Relaxed structures: TiNbGeSi3

Films of TiNbGeSi3 with (100) faces were cut to different thicknesses. Each has the bulk's composition, and bare surfaces. Indices refer to the conventional cell of the ordered crystal (C2). The in-plane lattice was held at the bulk's, and all atoms relaxed.

TiNbGeSi3 (C2), relaxed in r2SCAN (VASP):
{"group": "C2", "cell": {"a": 4.846, "b": 8.408, "c": 4.962, "beta": 119.19}, "sites": [["Ge", "2a", 0, 0.8432, 0], ["Nb", "2b", 0, 0.2483, 0.5], ["Si", "2a", 0, 0.1544, 0], ["Si", "2b", 0, 0.5907, 0.5], ["Si", "2b", 0, 0.9125, 0.5], ["Ti", "2a", 0, 0.5009, 0]]}

The (100) surface of TiNbGeSi3 (C2), 4.2 Å film, relaxed in r2SCAN (VASP):
12
Lattice="8.4081 0 0 0 4.9617 0 0 0 15.1083" pbc="T T F"
Ge 5.955 2.027 6.089
Si 4.45 4.153 6.263
Si 7.947 3.637 6.484
Si 2.651 1.062 6.636
Ti 0.093 1.149 6.82
Nb 2.026 3.532 7.095
Nb 6.23 0.004 8.013
Ti 4.297 2.387 8.289
Si 6.855 2.474 8.472
Si 3.743 4.861 8.624
Si 0.246 4.345 8.846
Ge 1.751 1.509 9.019

The (100) surface of TiNbGeSi3 (C2), 6.3 Å film, relaxed in r2SCAN (VASP):
18
Lattice="8.4081 0 0 0 4.9617 0 0 0 17.2167" pbc="T T F"
Si 2.753 1.195 6.447
Ge 5.771 1.446 6.384
Ti 0.069 1.143 6.539
Si 7.812 3.647 6.521
Nb 2.07 3.672 6.567
Si 4.676 4.02 6.601
Ge 1.347 2.357 8.608
Ti 4.229 2.357 8.608
Si 7.072 2.357 8.608
Si 0.746 4.838 8.608
Si 3.356 4.838 8.608
Nb 6.315 4.838 8.608
Si 4.676 0.694 10.615
Nb 2.07 1.043 10.65
Si 7.812 1.068 10.695
Ti 0.069 3.572 10.677
Ge 5.771 3.268 10.832
Si 2.753 3.52 10.77

The (100) surface of TiNbGeSi3 (C2), 8.4 Å film, relaxed in r2SCAN (VASP):
24
Lattice="8.4081 0 0 0 4.9617 0 0 0 19.325" pbc="T T F"
Ge 5.81 1.547 6.211
Si 2.683 1.164 6.51
Si 7.874 3.635 6.528
Si 4.594 4.296 6.5
Ti 0.083 1.132 6.635
Nb 2.072 3.644 6.678
Ti 4.234 2.375 8.411
Nb 6.324 4.876 8.444
Si 7.088 2.388 8.518
Ge 1.346 2.253 8.725
Si 0.74 4.735 8.711
Si 3.397 4.853 8.655
Si 4.944 1.158 10.614
Ge 5.55 3.641 10.6
Si 7.601 1.041 10.67
Si 2.884 3.506 10.807
Nb 2.12 1.018 10.881
Ti 0.03 3.518 10.914
Nb 6.276 2.249 12.647
Ti 4.287 4.761 12.69
Si 0.39 1.597 12.825
Si 3.67 2.258 12.797
Si 6.887 4.729 12.815
Ge 1.606 4.346 13.114
